Relaxed structures: TiMoSi2

A uniaxial stress strained TiMoSi2 along [001]. Positive strain is tensile. Indices refer to the conventional cell of the ordered crystal (P21/m). The atoms and the rest of the lattice relaxed, so that the only stress is the imposed one.

TiMoSi2 (P21/m), -1.2% uniaxial strain along [001], relaxed in PBEsol (VASP):
{"group": "P2_1/m", "cell": {"a": 4.843, "b": 4.002, "c": 5.829, "beta": 91.33}, "sites": [["Mo", "2e", 0.1473, 0.25, 0.8203], ["Si", "2e", 0.1438, 0.75, 0.5578], ["Si", "2e", 0.3418, 0.75, 0.0347], ["Ti", "2e", 0.3573, 0.25, 0.3292]]}

TiMoSi2 (P21/m), -2.4% uniaxial strain along [001], relaxed in PBEsol (VASP):
{"group": "P2_1/m", "cell": {"a": 4.855, "b": 4.021, "c": 5.758, "beta": 91.31}, "sites": [["Mo", "2e", 0.1484, 0.25, 0.8212], ["Si", "2e", 0.1438, 0.75, 0.5589], ["Si", "2e", 0.3414, 0.75, 0.0352], ["Ti", "2e", 0.3569, 0.25, 0.3304]]}

TiMoSi2 (P21/m), -3.6% uniaxial strain along [001], relaxed in PBEsol (VASP):
{"group": "P2_1/m", "cell": {"a": 4.868, "b": 4.04, "c": 5.687, "beta": 91.29}, "sites": [["Mo", "2e", 0.1495, 0.25, 0.8221], ["Si", "2e", 0.1438, 0.75, 0.5599], ["Si", "2e", 0.3409, 0.75, 0.0358], ["Ti", "2e", 0.3565, 0.25, 0.3317]]}

TiMoSi2 (P21/m), -3.6% uniaxial strain along [001], other dimensions held, relaxed in PBEsol (VASP):
{"group": "P2_1/m", "cell": {"a": 4.832, "b": 3.982, "c": 5.687, "beta": 91.3}, "sites": [["Mo", "2e", 0.1482, 0.25, 0.8222], ["Si", "2e", 0.1437, 0.75, 0.5587], ["Si", "2e", 0.3423, 0.75, 0.0364], ["Ti", "2e", 0.3576, 0.25, 0.3315]]}
